Cubic Mg2Co2OF6 from first principles

The starting structure is that of Hg2Zn2OF6 (Fd-3m), with Zn replaced by Co, and Hg replaced by Mg.

VASP relaxed the atoms and the lattice in PBE+U, with PBE PAW potentials (O, F, Mg, Co), a 520 eV cutoff, Gaussian smearing of 0.05 eV, U = 3.32 eV on Co d and 4×4×4 k-points along the computed cell's own vectors. r2SCAN was run once at that geometry, with no U, from the same starting spins. The spins are collinear and spin–orbit coupling is left out, so no moment has an orbital part. An atom's moment is the part within a sphere round it, so the atoms' moments needn't add up to the cell's. In a test, such moments on V to Ni lay typically 0.2 to 0.4 μB from measured ordered moments. In a test, a search of spin orders like the one below ended with antiparallel spins for three in four known antiferromagnets, and with parallel ones for seven in eight ferromagnets.

Computing times, on virtual CPUs of a shared server
Method | k-points | Work | Runs | Total CPU time
PBE+U (VASP) | 4×4×4 | 1 cell of 22 atoms, relaxed | 6 | 4.6 h
r2SCAN (VASP) | 4×4×4 | 1 cell of 22 atoms, fixed geometry | 1 | 98 min
A total includes any relaxation, mostly from another method's geometry, and further runs for band edges, spin states, other properties or references, whose cells and meshes can differ.

The PBE+U formation energy is against the pure elements, each relaxed by the same method but with no U on Co. It includes the fitted corrections of Wang et al. (2021) that the Materials Project uses: −0.687 eV for each O, −0.462 eV for each F and −1.638 eV for each Co. In a test on known compounds, such values lay typically 0.05 eV per atom from measured enthalpies, and over 0.18 in one case of ten. It doesn't show whether the crystal is stable against other compounds.

Net spin moment of the 22-atom cell: PBE+U gives 0.00 μB, r2SCAN gives 0.00 μB
Formation energy: PBE+U gives −2.723 eV/atom
Volume: PBE+U gives 11.50 Å³ per atom

In PBE+U the state given has antiparallel spins that cancel, and a gap at the computed k-points. Its spins started with sizes of 4 μB on Co. The crystal was first relaxed from a start with parallel spins, and two other patterns of signs were then tried at that geometry. The lower lay 18 meV per atom of Co below the first state, so it was relaxed in its turn and is the one given. The first had parallel spins, with a net moment of 12.00 μB for this cell. An order that wasn't tried may lie lower. The relaxation kept the symmetry of the atoms and their starting spins. Any distortions of under 0.02 Å were then averaged out.

The crystal is cubic (Fd-3m). Its 22-atom cell in POSCAR format:
Mg2Co2OF6
1.0
0 5.0192 5.0192
5.0192 0 5.0192
5.0192 5.0192 0
O F Mg Co
2 12 4 4
Direct
0.25 0.25 0.25
0 0 0
0.5309 0.9691 0.5309
0.2809 0.7191 0.2809
0.5309 0.5309 0.9691
0.9691 0.5309 0.5309
0.5309 0.9691 0.9691
0.9691 0.9691 0.5309
0.9691 0.5309 0.9691
0.7191 0.2809 0.2809
0.2809 0.7191 0.7191
0.7191 0.2809 0.7191
0.2809 0.2809 0.7191
0.7191 0.7191 0.2809
0.125 0.125 0.625
0.125 0.625 0.125
0.625 0.125 0.125
0.125 0.125 0.125
0.625 0.625 0.125
0.625 0.125 0.625
0.125 0.625 0.625
0.625 0.625 0.625

Spin moments in μB, in the same order of atoms:
PBE+U: 0.00 0.00 0.00 0.00 0.00 −0.05 0.05 0.00 0.00 0.05 −0.05 0.00 0.00 0.00 0.00 0.00 0.00 0.00 2.77 2.77 −2.77 −2.77
r2SCAN: 0.00 0.00 0.00 0.00 0.00 −0.07 0.07 0.00 0.00 0.07 −0.07 0.00 0.00 0.00 0.00 0.00 0.00 0.00 2.74 2.74 −2.74 −2.74